Y5AsSe3Te3 (P3m1)

This crystal was built from Bi5AsSe3Te3 (P3m1; itself made from BiSe by substitution) by replacing Bi by Y.

Method
We optimised the atoms and lattice with plane-wave PBE+D3(BJ) in GPAW, keeping the symmetry.

Computing times, on virtual CPUs of a shared server
Method | k-points | One run
PBE+D3(BJ) (GPAW) | 8×8×1 | 3.4 min on 6 CPUs
One run is the wall time to compute the 12-atom cell from scratch, at fixed geometry with those k-points, plus any analysis of its bands, orbitals and charges, which differs between methods.

A machine-learned potential finds that this structure, once disturbed, distorts and gains at least 265 meV per atom. The density of states is a broadened average over interpolated bands, and can be 20% or more from the value at the Fermi level itself.

Structure
The crystal is trigonal, P3m1 (No. 156), with a = 4.144 Å, c = 22.646 Å. Its sites are As 1b (1/3, 2/3, 0.3045); Se 1a (0, 0, 0.3578), 1b (1/3, 2/3, 0.7852), 1b (1/3, 2/3, 0.0727); Te 1a (0, 0, 0.6315), 1c (2/3, 1/3, 0.2239), 1c (2/3, 1/3, 0.9391); Y 1c (2/3, 1/3, 0.4291), 1b (1/3, 2/3, 0.5482), 1c (2/3, 1/3, 0.7127), 1a (0, 0, 0.8635), 1a (0, 0, 0.1317).

Properties
Property | PBE+D3(BJ)
Formation energy (eV/atom) | −1.072
Volume per atom (Å³) | 28.07
Density of states within 0.4 eV of E_F (states/eV per atom) | 0.58

It has no band gap in PBE+D3(BJ).